Relaxed structures: HfB2

The amount of Mg in HfB2 was varied, by putting it in place of one Hf atom in cells of 24 and 12 atoms. In each cell the atoms and the lattice relaxed.

HfB2 (P6/mmm), relaxed in revPBE (Quantum ESPRESSO):
{"group": "P6/mmm", "cell": {"a": 3.149, "c": 3.505}, "sites": [["B", "2d", "1/3", "2/3", 0.5], ["Hf", "1a", 0, 0, 0]]}

Mg substituting for Hf in HfB2 (P6/mmm), 12.5% Mg, relaxed in r2SCAN (VASP):
{"group": "P6/mmm", "cell": {"a": 6.252, "c": 6.969}, "sites": [["B", "4h", "1/3", "2/3", 0.2514], ["B", "12o", 0.1664, 0.3327, 0.2492], ["Hf", "1b", 0, 0, 0.5], ["Hf", "3f", 0, 0.5, 0], ["Hf", "3g", 0, 0.5, 0.5], ["Mg", "1a", 0, 0, 0]]}

Mg substituting for Hf in HfB2 (P6/mmm), 12.5% Mg, relaxed in PBE (GPAW):
{"group": "P6/mmm", "cell": {"a": 6.277, "c": 7.005}, "sites": [["B", "4h", "1/3", "2/3", 0.2513], ["B", "12o", 0.1664, 0.3327, 0.2494], ["Hf", "1b", 0, 0, 0.5], ["Hf", "3f", 0, 0.5, 0], ["Hf", "3g", 0, 0.5, 0.5], ["Mg", "1a", 0, 0, 0]]}

Mg substituting for Hf in HfB2 (P6/mmm), 25% Mg, relaxed in r2SCAN (VASP):
{"group": "Fmmm", "cell": {"a": 6.24, "b": 6.97, "c": 10.816}, "sites": [["B", "16j", 0.25, 0.25, 0.0834], ["B", "16m", 0, 0.2479, 0.1668], ["Hf", "4b", 0, 0, 0.5], ["Hf", "8d", 0.25, 0, 0.25], ["Mg", "4a", 0, 0, 0]]}

Mg substituting for Hf in HfB2 (P6/mmm), 25% Mg, relaxed in PBE (GPAW):
{"group": "Fmmm", "cell": {"a": 6.261, "b": 7.008, "c": 10.853}, "sites": [["B", "16j", 0.25, 0.25, 0.0834], ["B", "16m", 0, 0.2483, 0.1668], ["Hf", "4b", 0, 0, 0.5], ["Hf", "8d", 0.25, 0, 0.25], ["Mg", "4a", 0, 0, 0]]}

Mg substituting for Hf in HfB2 (P6/mmm), 25% Mg, relaxed in revPBE (Quantum ESPRESSO):
{"group": "Fmmm", "cell": {"a": 6.269, "b": 7.034, "c": 10.864}, "sites": [["B", "16j", 0.25, 0.25, 0.0835], ["B", "16m", 0, 0.2484, 0.1668], ["Hf", "4b", 0, 0, 0.5], ["Hf", "8d", 0.25, 0, 0.25], ["Mg", "4a", 0, 0, 0]]}
